MgHg2STe2 (P3m1)

MgHg2STe2 was derived from CdHg2STe2 (P3m1; itself made from HgTe by substitution) by replacing Cd by Mg.

We optimised the atoms and lattice with plane-wave PBEsol in VASP, keeping the symmetry. We then ran the hybrid r2SCANh (VASP) on the result. For comparison we relaxed it with the machine-learned potential MACE-MPA-0 and r2SCAN (VASP).

Computing times, on virtual CPUs of a shared Intel Xeon server
Method | k-points | One run
PBEsol (VASP) | 7×7×2 | 32 s on 1 CPU
r2SCAN (VASP) | 7×7×2 | 3.5 min on 2 CPUs
r2SCANh (VASP) | 4×4×1 | 4.1 min on 1 CPU
MACE-MPA-0 | n/a | under 1 s on 1 CPU
One run is the wall time to compute the 6-atom cell from scratch, at fixed geometry with those k-points, plus any analysis of its bands, orbitals and charges, which differs between methods.

Spin-orbit coupling is left out of the properties listed below, though the crystal holds Hg and Te. The formation energy's elemental references include the S8 molecule. A review of the runs doubts the band gap from r2SCANh (VASP), as the run may have ended in a false, metastable or unconverged electronic or spin state. A review of the runs doubts the band gap from r2SCANh (VASP), as the k-mesh, or the interpolation on it, may be too coarse.

Trigonal, P3m1 (No. 156), with a = 4.452 Å, c = 10.763 Å
S 1a (0, 0, 0.2479)
Mg 1a (0, 0, 0.0223)
Te 1c (2/3, 1/3, 0.5706), 1b (1/3, 2/3, 0.9294)
Hg 1c (2/3, 1/3, 0.3095), 1b (1/3, 2/3, 0.6705)

Mg has 1 S at 2.43 and 3 Te at 2.76 Å.

Band gap (eV): PBEsol gives 0.00, r2SCANh gives 0.25, r2SCAN gives 0.00
Formation energy (eV/atom): PBEsol gives −0.391, MACE-MPA-0 gives −0.421
Volume per atom (Å³): PBEsol gives 30.78, MACE-MPA-0 gives 33.00, r2SCAN gives 31.46
Bulk modulus (GPa): PBEsol gives 43, MACE-MPA-0 gives 38, r2SCAN gives 43
Shear modulus (GPa): PBEsol gives 13, MACE-MPA-0 gives 15, r2SCAN gives 13
Debye temperature from elasticity (K): PBEsol gives 152, MACE-MPA-0 gives 162, r2SCAN gives 154
Highest TO phonon at Γ (cm⁻¹): PBEsol gives 346, MACE-MPA-0 gives 305, r2SCAN gives 352

It has no band gap in PBEsol.

At 0 K, PBEsol finds no imaginary vibration at the zone centre.